Relaxed structures: Pb4S2SeTe

The S and Te atoms of Pb4S2SeTe were arranged in different patterns on the sites that they share. All patterns used one cell of 16 atoms with 6 of these sites, and the atoms and the lattice relaxed.

Pb4S2SeTe (R-3m), R-3m order with 40% unlike pairs, relaxed in r2SCAN (VASP):
{"group": "R-3m", "cell": {"a": 4.36, "c": 42.656}, "sites": [["Pb", "6c", 0, 0, 0.1247], ["Pb", "6c", 0, 0, 0.3805], ["S", "6c", 0, 0, 0.2475], ["Se", "3b", 0, 0, 0.5], ["Te", "3a", 0, 0, 0]]}

Pb4S2SeTe (R-3m), R-3m order with 40% unlike pairs, relaxed in PBEsol (VASP):
{"group": "R-3m", "cell": {"a": 4.303, "c": 42.123}, "sites": [["Pb", "6c", 0, 0, 0.1246], ["Pb", "6c", 0, 0, 0.3807], ["S", "6c", 0, 0, 0.2475], ["Se", "3b", 0, 0, 0.5], ["Te", "3a", 0, 0, 0]]}

Pb4S2SeTe (R-3m), R-3m order with 20% unlike pairs, relaxed in r2SCAN (VASP):
{"group": "R-3m", "cell": {"a": 4.36, "c": 85.332}, "sites": [["Pb", "6c", 0, 0, 0.0584], ["Pb", "6c", 0, 0, 0.186], ["Pb", "6c", 0, 0, 0.3138], ["Pb", "6c", 0, 0, 0.4336], ["S", "3a", 0, 0, 0], ["S", "3b", 0, 0, 0.5], ["S", "6c", 0, 0, 0.3724], ["Se", "6c", 0, 0, 0.2539], ["Te", "6c", 0, 0, 0.1238]]}

Pb4S2SeTe (R-3m), R-3m order with 20% unlike pairs, relaxed in PBEsol (VASP):
{"group": "R-3m", "cell": {"a": 4.303, "c": 84.264}, "sites": [["Pb", "6c", 0, 0, 0.0583], ["Pb", "6c", 0, 0, 0.1859], ["Pb", "6c", 0, 0, 0.3139], ["Pb", "6c", 0, 0, 0.4335], ["S", "3a", 0, 0, 0], ["S", "3b", 0, 0, 0.5], ["S", "6c", 0, 0, 0.3723], ["Se", "6c", 0, 0, 0.2539], ["Te", "6c", 0, 0, 0.1238]]}

Pb4S2SeTe (R3m), R3m order with 20% unlike pairs, relaxed in r2SCAN (VASP):
{"group": "R3m", "cell": {"a": 4.359, "c": 42.669}, "sites": [["Pb", "3a", 0, 0, 0.1205], ["Pb", "3a", 0, 0, 0.3761], ["Pb", "3a", 0, 0, 0.6319], ["Pb", "3a", 0, 0, 0.8708], ["S", "3a", 0, 0, 0.0041], ["S", "3a", 0, 0, 0.7487], ["Se", "3a", 0, 0, 0.4962], ["Te", "3a", 0, 0, 0.2516]]}

Pb4S2SeTe (R3m), R3m order with 20% unlike pairs, relaxed in PBEsol (VASP):
{"group": "R3m", "cell": {"a": 4.303, "c": 42.126}, "sites": [["Pb", "3a", 0, 0, 0.1205], ["Pb", "3a", 0, 0, 0.3762], ["Pb", "3a", 0, 0, 0.6322], ["Pb", "3a", 0, 0, 0.8709], ["S", "3a", 0, 0, 0.004], ["S", "3a", 0, 0, 0.7485], ["Se", "3a", 0, 0, 0.496], ["Te", "3a", 0, 0, 0.2516]]}

Pb4S2SeTe (R3m), R3m order with 10% unlike pairs, relaxed in r2SCAN (VASP):
{"group": "R3m", "cell": {"a": 4.36, "c": 85.344}, "sites": [["Pb", "3a", 0, 0, 0.0675], ["Pb", "3a", 0, 0, 0.1872], ["Pb", "3a", 0, 0, 0.3067], ["Pb", "3a", 0, 0, 0.4426], ["Pb", "3a", 0, 0, 0.5594], ["Pb", "3a", 0, 0, 0.6871], ["Pb", "3a", 0, 0, 0.8148], ["Pb", "3a", 0, 0, 0.9347], ["S", "3a", 0, 0, 0.1286], ["S", "3a", 0, 0, 0.5009], ["S", "3a", 0, 0, 0.6209], ["S", "3a", 0, 0, 0.8733], ["Se", "3a", 0, 0, 0.2471], ["Se", "3a", 0, 0, 0.7549], ["Te", "3a", 0, 0, 0.3772], ["Te", "3a", 0, 0, 0.997]]}

Pb4S2SeTe (R3m), R3m order with 10% unlike pairs, relaxed in PBEsol (VASP):
{"group": "R3m", "cell": {"a": 4.303, "c": 84.277}, "sites": [["Pb", "3a", 0, 0, 0.0653], ["Pb", "3a", 0, 0, 0.1851], ["Pb", "3a", 0, 0, 0.3129], ["Pb", "3a", 0, 0, 0.4407], ["Pb", "3a", 0, 0, 0.5572], ["Pb", "3a", 0, 0, 0.6934], ["Pb", "3a", 0, 0, 0.8129], ["Pb", "3a", 0, 0, 0.9324], ["S", "3a", 0, 0, 0.1267], ["S", "3a", 0, 0, 0.3791], ["S", "3a", 0, 0, 0.4991], ["S", "3a", 0, 0, 0.8714], ["Se", "3a", 0, 0, 0.2451], ["Se", "3a", 0, 0, 0.7529], ["Te", "3a", 0, 0, 0.0031], ["Te", "3a", 0, 0, 0.6227]]}
